Relaxed structures: Cd2SSe

A uniaxial stress strained Cd2SSe along [001]. Positive strain is tensile. The atoms and the rest of the lattice relaxed, so that the only stress is the imposed one.

Cd2SSe (P4/mmm), -1.6% uniaxial strain along [001], relaxed in PBEsol (VASP):
{"group": "P4/mmm", "cell": {"a": 3.924, "c": 5.444}, "sites": [["Cd", "1a", 0, 0, 0], ["Cd", "1d", 0.5, 0.5, 0.5], ["S", "1c", 0.5, 0.5, 0], ["Se", "1b", 0, 0, 0.5]]}

Cd2SSe (P4/mmm), -0.8% uniaxial strain along [001], relaxed in PBEsol (VASP):
{"group": "P4/mmm", "cell": {"a": 3.913, "c": 5.489}, "sites": [["Cd", "1a", 0, 0, 0], ["Cd", "1d", 0.5, 0.5, 0.5], ["S", "1c", 0.5, 0.5, 0], ["Se", "1b", 0, 0, 0.5]]}

Cd2SSe (P4/mmm), +0.8% uniaxial strain along [001], relaxed in PBEsol (VASP):
{"group": "P4/mmm", "cell": {"a": 3.896, "c": 5.577}, "sites": [["Cd", "1a", 0, 0, 0], ["Cd", "1d", 0.5, 0.5, 0.5], ["S", "1c", 0.5, 0.5, 0], ["Se", "1b", 0, 0, 0.5]]}

Cd2SSe (P4/mmm), +1.6% uniaxial strain along [001], relaxed in PBEsol (VASP):
{"group": "P4/mmm", "cell": {"a": 3.889, "c": 5.621}, "sites": [["Cd", "1a", 0, 0, 0], ["Cd", "1d", 0.5, 0.5, 0.5], ["S", "1c", 0.5, 0.5, 0], ["Se", "1b", 0, 0, 0.5]]}

Cd2SSe (P4/mmm), +1.6% uniaxial strain along [001], other dimensions held, relaxed in PBEsol (VASP):
{"group": "P4/mmm", "cell": {"a": 3.904, "c": 5.621}, "sites": [["Cd", "1a", 0, 0, 0], ["Cd", "1d", 0.5, 0.5, 0.5], ["S", "1c", 0.5, 0.5, 0], ["Se", "1b", 0, 0, 0.5]]}
